Computed properties of Zr2P2S (P-3m1)

Zr2P2S was modelled from Zr2N2S (P-3m1) by replacing N by P.

How was it computed?
VASP relaxed the cell in r2SCAN, with PBE PAW potentials (P, S, Zr_sv), a 520 eV cutoff, Gaussian smearing of 0.1 eV. A copy was also relaxed with PBEsol (VASP), the machine-learned potential PET-MAD-S 1.6 and PBE (GPAW).

Computing times, on virtual CPUs of a shared server
Method | k-points | One run
r2SCAN (VASP) | 11×11×6 | not given
r2SCAN (GPAW) | 11×11×6 | 3.5 min on 8 CPUs
PBEsol (VASP) | 11×11×6 | not given
PBE (GPAW) | 11×11×6 | 3.4 min on 2 CPUs
r2SCAN+rVV10 (VASP) | 11×11×6 | not given
PET-MAD-S 1.6 | n/a | under 1 s on 1 CPU
One run is the wall time to compute the 5-atom cell from scratch, at fixed geometry with those k-points, plus any analysis of its bands, orbitals and charges, which differs between methods.

The density of states is a broadened average over interpolated bands, and can be 20% or more from the value at the Fermi level itself. The formation energy's elemental references include orthorhombic P and the S8 molecule.

Where are the atoms?
The crystal is trigonal (P-3m1). Its primitive cell in POSCAR format:
Zr2P2S
1.0
3.9556 0 0
-1.9778 3.4256 0
0 0 7.2579
P S Zr
2 1 2
Direct
0.3333 0.6667 0.3974
0.6667 0.3333 0.6026
0 0 0
0.6667 0.3333 0.2372
0.3333 0.6667 0.7628

What does the calculation predict?
Property | r2SCAN | PBEsol | PET-MAD-S 1.6 | PBE
Band gap (eV) | 0.47 | 0.00 | n/a | 0.00
Formation energy (eV/atom) | −1.085 | −1.013 | −1.086 | −0.955
Volume per atom (Å³) | 19.67 | 17.56 | 19.69 | 18.93
Density of states at E_F (states/eV per atom) | n/a | 0.54 | n/a | 0.30
Highest phonon at Γ (cm⁻¹) | n/a | 333 | 326 | n/a

In r2SCAN the gap is indirect; the valence edge is mainly Zr d and P p; the conduction edge is mainly Zr d.

What is known of its stability?
At 0 K, PBEsol finds it unstable against strain.